Relaxed structures: Hf2SSe2Te

The amount of Cl in Hf2SSe2Te was varied, by putting it in place of one S atom in cells of 54 and 24 atoms. In each cell the atoms and the lattice relaxed.

Hf2SSe2Te (P3m1), relaxed in rev-vdW-DF2 (CP2K):
{"group": "P3m1", "cell": {"a": 3.758, "c": 12.615}, "sites": [["Hf", "1b", "1/3", "2/3", 0.0187], ["Hf", "1b", "1/3", "2/3", 0.4849], ["S", "1a", 0, 0, 0.3768], ["Se", "1c", "2/3", "1/3", 0.1402], ["Se", "1c", "2/3", "1/3", 0.6122], ["Te", "1a", 0, 0, 0.8673]]}

Cl substituting for S in Hf2SSe2Te (P3m1), 11.1% Cl, relaxed in r2SCAN+D3(BJ) (VASP):
{"group": "R3m", "cell": {"a": 11.264, "c": 37.796}, "sites": [["Cl", "3a", 0, 0, 0.1256], ["Hf", "9b", 0.2157, 0.4314, 0.831], ["Hf", "9b", 0.2215, 0.1108, 0.4956], ["Hf", "9b", 0.2216, 0.4433, 0.4943], ["Hf", "9b", 0.222, 0.111, 0.3391], ["Hf", "9b", 0.2221, 0.4442, 0.6724], ["Hf", "9b", 0.2221, 0.1111, 0.6724], ["S", "3a", 0, 0, 0.4596], ["S", "3a", 0, 0, 0.7924], ["S", "18c", 0.0021, 0.3346, 0.7929], ["Se", "9b", 0.109, 0.218, 0.8711], ["Se", "9b", 0.1101, 0.2202, 0.2033], ["Se", "9b", 0.1103, 0.5552, 0.2037], ["Se", "9b", 0.111, 0.5555, 0.7122], ["Se", "9b", 0.111, 0.5555, 0.0456], ["Se", "9b", 0.1111, 0.2222, 0.7122], ["Te", "3a", 0, 0, 0.2896], ["Te", "3a", 0, 0, 0.6228], ["Te", "3a", 0, 0, 0.9564], ["Te", "18c", 0, 0.3333, 0.2895]]}

Cl substituting for S in Hf2SSe2Te (P3m1), 11.1% Cl, relaxed in PBE+D3(BJ) (GPAW):
{"group": "R3m", "cell": {"a": 11.135, "c": 37.082}, "sites": [["Cl", "3a", 0, 0, 0.1244], ["Hf", "9b", 0.2162, 0.4324, 0.8312], ["Hf", "9b", 0.2216, 0.1108, 0.4959], ["Hf", "9b", 0.2218, 0.4435, 0.4947], ["Hf", "9b", 0.2219, 0.111, 0.3387], ["Hf", "9b", 0.2221, 0.4441, 0.672], ["Hf", "9b", 0.2221, 0.111, 0.672], ["S", "3a", 0, 0, 0.4582], ["S", "3a", 0, 0, 0.791], ["S", "18c", 0.0022, 0.3349, 0.7915], ["Se", "9b", 0.109, 0.2179, 0.8733], ["Se", "9b", 0.1102, 0.2204, 0.2057], ["Se", "9b", 0.1103, 0.5552, 0.2059], ["Se", "9b", 0.1107, 0.5554, 0.7137], ["Se", "9b", 0.111, 0.5555, 0.0472], ["Se", "9b", 0.1111, 0.2222, 0.7138], ["Te", "3a", 0, 0, 0.2871], ["Te", "3a", 0, 0, 0.6204], ["Te", "3a", 0, 0, 0.954], ["Te", "18c", 0, 0.3335, 0.9538]]}

Cl substituting for S in Hf2SSe2Te (P3m1), 11.1% Cl, relaxed in rev-vdW-DF2 (CP2K):
{"group": "R3m", "cell": {"a": 11.277, "c": 37.885}, "sites": [["Cl", "3a", 0, 0, 0.1248], ["Hf", "9b", 0.2157, 0.4313, 0.8305], ["Hf", "9b", 0.2217, 0.1108, 0.4952], ["Hf", "9b", 0.2218, 0.4435, 0.4939], ["Hf", "9b", 0.222, 0.111, 0.3395], ["Hf", "9b", 0.2222, 0.4443, 0.6728], ["Hf", "9b", 0.2222, 0.4444, 0.3396], ["S", "3a", 0, 0, 0.4589], ["S", "3a", 0, 0, 0.7915], ["S", "18c", 0.0021, 0.3346, 0.7921], ["Se", "9b", 0.1089, 0.2178, 0.8713], ["Se", "9b", 0.1101, 0.2202, 0.2036], ["Se", "9b", 0.1102, 0.5551, 0.2039], ["Se", "9b", 0.1109, 0.5554, 0.7132], ["Se", "9b", 0.111, 0.5555, 0.3799], ["Se", "9b", 0.1111, 0.2221, 0.38], ["Te", "3a", 0, 0, 0.2891], ["Te", "3a", 0, 0, 0.6225], ["Te", "3a", 0, 0, 0.9559], ["Te", "18c", 0.0001, 0.3334, 0.2891]]}

Cl substituting for S in Hf2SSe2Te (P3m1), 25% Cl, relaxed in r2SCAN+D3(BJ) (VASP):
{"group": "P3m1", "cell": {"a": 7.505, "c": 12.604}, "sites": [["Cl", "1a", 0, 0, 0.373], ["Hf", "1c", "2/3", "1/3", 0.017], ["Hf", "1c", "2/3", "1/3", 0.4872], ["Hf", "3d", 0.1667, 0.3334, 0.0167], ["Hf", "3d", 0.1736, 0.3473, 0.4897], ["S", "3d", 0.0018, 0.5009, 0.379], ["Se", "1b", "1/3", "2/3", 0.1363], ["Se", "1b", "1/3", "2/3", 0.6181], ["Se", "3d", 0.3297, 0.1648, 0.6096], ["Se", "3d", 0.3335, 0.1668, 0.1366], ["Te", "1a", 0, 0, 0.8684], ["Te", "3d", 0.5002, 0.0004, 0.8684]]}

Cl substituting for S in Hf2SSe2Te (P3m1), 25% Cl, relaxed in PBE+D3(BJ) (GPAW):
{"group": "P3m1", "cell": {"a": 7.409, "c": 12.394}, "sites": [["Cl", "1a", 0, 0, 0.3697], ["Hf", "1c", "2/3", "1/3", 0.0158], ["Hf", "1c", "2/3", "1/3", 0.4878], ["Hf", "3d", 0.1667, 0.3334, 0.0157], ["Hf", "3d", 0.173, 0.346, 0.4907], ["S", "3d", 0.0015, 0.5007, 0.3748], ["Se", "1b", "1/3", "2/3", 0.1411], ["Se", "1b", "1/3", "2/3", 0.6242], ["Se", "3d", 0.3301, 0.1651, 0.6168], ["Se", "3d", 0.3339, 0.1669, 0.1411], ["Te", "1a", 0, 0, 0.8611], ["Te", "3d", 0.5002, 0.0004, 0.8611]]}

Cl substituting for S in Hf2SSe2Te (P3m1), 25% Cl, relaxed in rev-vdW-DF2 (CP2K):
{"group": "P3m1", "cell": {"a": 7.511, "c": 12.643}, "sites": [["Cl", "1a", 0, 0, 0.3718], ["Hf", "1c", "2/3", "1/3", 0.0173], ["Hf", "1c", "2/3", "1/3", 0.4854], ["Hf", "3d", 0.1667, 0.3334, 0.0172], ["Hf", "3d", 0.1735, 0.347, 0.4894], ["S", "3d", 0.0022, 0.5011, 0.3773], ["Se", "1b", "1/3", "2/3", 0.1387], ["Se", "1b", "1/3", "2/3", 0.6194], ["Se", "3d", 0.3304, 0.1652, 0.6111], ["Se", "3d", 0.3336, 0.1668, 0.1389], ["Te", "1a", 0, 0, 0.8664], ["Te", "3d", 0.5002, 0.0004, 0.8665]]}
